Relaxed structures: Ca

In pure Ca, a fraction x of the Ca atoms was replaced by La. Every composition used one cell of 4 atoms, and the atoms and the lattice relaxed.

Ca3La (Pm-3m), relaxed in PBE (VASP):
{"group": "Pm-3m", "cell": {"a": 5.492}, "sites": [["Ca", "3c", 0, 0.5, 0.5], ["La", "1a", 0, 0, 0]]}

CaLa (P4/mmm), relaxed in PBE (VASP):
{"group": "P4/mmm", "cell": {"a": 3.708, "c": 5.722}, "sites": [["Ca", "1d", 0.5, 0.5, 0.5], ["La", "1a", 0, 0, 0]]}

CaLa3 (Pm-3m), relaxed in PBE (VASP):
{"group": "Pm-3m", "cell": {"a": 5.334}, "sites": [["Ca", "1b", 0.5, 0.5, 0.5], ["La", "3d", 0, 0, 0.5]]}

La (Fm-3m), relaxed in PBE (VASP):
{"group": "Fm-3m", "cell": {"a": 5.293}, "sites": [["La", "4a", 0, 0, 0]]}
